Computed properties of Cs3KRb2Cl3Br3 (Cmm2)

This crystal was built from CsRbClBr (P4mm; itself made from CsCl by substitution) by replacing 33.3% of the Rb by K in an ordered pattern.

Method
PBE: plane-wave DFT (VASP), gave the structure
HSE06@PBE: hybrid DFT (GPAW), at the PBE geometry
PET-MAD-S 1.6: machine-learned potential, relaxed for itself
SCAN: meta-GGA DFT (VASP), at the PBE geometry

Computing times, on virtual CPUs of a shared server
Method | k-points | One run
PBE (VASP) | 4×3×4 | not given
SCAN (VASP) | 4×3×4 | not given
HSE06@PBE (GPAW) | 3×2×3 | 5 min on 4 CPUs
PET-MAD-S 1.6 | n/a | under 1 s on 1 CPU
One run is the wall time to compute the 12-atom cell from scratch, at fixed geometry with those k-points, plus any analysis of its bands, orbitals and charges, which differs between methods.

The HSE06@PBE k-mesh misses a band edge, which was reached by a step of 0.15 eV along the PBE bands. The formation energy's elemental references include the Br2 molecule.

Structure
The crystal is orthorhombic (Cmm2). Its primitive cell in fractional coordinates:
a, b, c = 5.902, 8.382, 9.329 Å; α, β, γ = 90°, 108.44°, 90°
Cl 0.5 0.2375 0
Cl 0.8349 0.24 0.6698
Cl 0.1651 0.24 0.3302
Br 0.5 0.7642 0
Br 0.8351 0.7626 0.6702
Br 0.1649 0.7626 0.3298
K 0 0.0022 0
Rb 0.3341 0.0093 0.6682
Rb 0.6659 0.0093 0.3318
Cs 0 0.4878 0
Cs 0.3335 0.4921 0.667
Cs 0.6665 0.4921 0.333

Stability
At 0 K, PBE finds no imaginary vibration at the zone centre.

Properties
Band gap (eV): PBE gives 4.23, HSE06@PBE gives 5.35, SCAN gives 4.92
Formation energy (eV/atom): PBE gives −1.856, PET-MAD-S 1.6 gives −2.157
Volume per atom (Å³): PBE gives 36.48, PET-MAD-S 1.6 gives 34.82
Mean static permittivity: PBE gives 11.3
Bulk modulus (GPa): PET-MAD-S 1.6 gives 16
Mean electronic permittivity: PBE gives 2.78

In PBE the gap is indirect; the valence edge is mainly Br p.